Relaxed structures: Nb3V2N5

In Nb3V2N5, a fraction x of the V atoms was replaced by Ta. Every composition used one cell of 10 atoms with 2 of these sites, and the atoms and the lattice relaxed.

Nb3V2N5 (Cm), relaxed in PBEsol (GPAW):
{"group": "Cm", "cell": {"a": 7.42, "b": 2.866, "c": 9.657, "beta": 107.51}, "sites": [["N", "2a", 0.0037, 0, 0.668], ["N", "2a", 0.1015, 0.5, 0.0632], ["N", "2a", 0.1999, 0, 0.4722], ["N", "2a", 0.2991, 0.5, 0.868], ["N", "2a", 0.3982, 0, 0.2635], ["Nb", "2a", 0.0006, 0.5, 0.8337], ["Nb", "2a", 0.0977, 0, 0.2284], ["Nb", "2a", 0.4018, 0.5, 0.4381], ["V", "2a", 0.1993, 0.5, 0.6346], ["V", "2a", 0.2981, 0, 0.0302]]}

Nb3TaVN5 (Cm), relaxed in r2SCAN (VASP):
{"group": "Cm", "cell": {"a": 7.593, "b": 2.92, "c": 9.88, "beta": 107.72}, "sites": [["N", "2a", 0.0009, 0, 0.6692], ["N", "2a", 0.1031, 0.5, 0.0657], ["N", "2a", 0.1998, 0, 0.4663], ["N", "2a", 0.2994, 0.5, 0.873], ["N", "2a", 0.3981, 0, 0.2601], ["Nb", "2a", 0.0024, 0.5, 0.8407], ["Nb", "2a", 0.098, 0, 0.2266], ["Nb", "2a", 0.3991, 0.5, 0.4305], ["Ta", "2a", 0.2007, 0.5, 0.6357], ["V", "2a", 0.2985, 0, 0.0323]]}

Nb3TaVN5 (Cm), relaxed in PBEsol (GPAW):
{"group": "Cm", "cell": {"a": 7.54, "b": 2.9, "c": 9.81, "beta": 107.7}, "sites": [["N", "2a", 0.0006, 0, 0.6692], ["N", "2a", 0.1032, 0.5, 0.066], ["N", "2a", 0.1996, 0, 0.4656], ["N", "2a", 0.2999, 0.5, 0.873], ["N", "2a", 0.3979, 0, 0.2604], ["Nb", "2a", 0.0024, 0.5, 0.8405], ["Nb", "2a", 0.0979, 0, 0.2268], ["Nb", "2a", 0.3989, 0.5, 0.4303], ["Ta", "2a", 0.2006, 0.5, 0.6355], ["V", "2a", 0.2989, 0, 0.0326]]}

Nb3Ta2N5 (Cm), relaxed in r2SCAN (VASP):
{"group": "Cm", "cell": {"a": 7.7, "b": 2.947, "c": 10.041, "beta": 107.9}, "sites": [["N", "2a", 0.0006, 0, 0.6661], ["N", "2a", 0.1003, 0.5, 0.0663], ["N", "2a", 0.2005, 0, 0.4683], ["N", "2a", 0.2996, 0.5, 0.8672], ["N", "2a", 0.3989, 0, 0.2654], ["Nb", "2a", 0.0997, 0, 0.2335], ["Nb", "2a", 0.3997, 0.5, 0.4327], ["Nb", "2a", 0.4996, 0, 0.833], ["Ta", "2a", 0.2007, 0.5, 0.6337], ["Ta", "2a", 0.3004, 0, 0.0337]]}

Nb3Ta2N5 (Cm), relaxed in PBEsol (GPAW):
{"group": "Cm", "cell": {"a": 7.646, "b": 2.928, "c": 9.969, "beta": 107.87}, "sites": [["N", "2a", 0.0004, 0, 0.6662], ["N", "2a", 0.1001, 0.5, 0.0665], ["N", "2a", 0.2006, 0, 0.4677], ["N", "2a", 0.2997, 0.5, 0.867], ["N", "2a", 0.3992, 0, 0.2659], ["Nb", "2a", 0.0998, 0, 0.2337], ["Nb", "2a", 0.3996, 0.5, 0.4326], ["Nb", "2a", 0.4996, 0, 0.833], ["Ta", "2a", 0.2006, 0.5, 0.6336], ["Ta", "2a", 0.3004, 0, 0.0337]]}
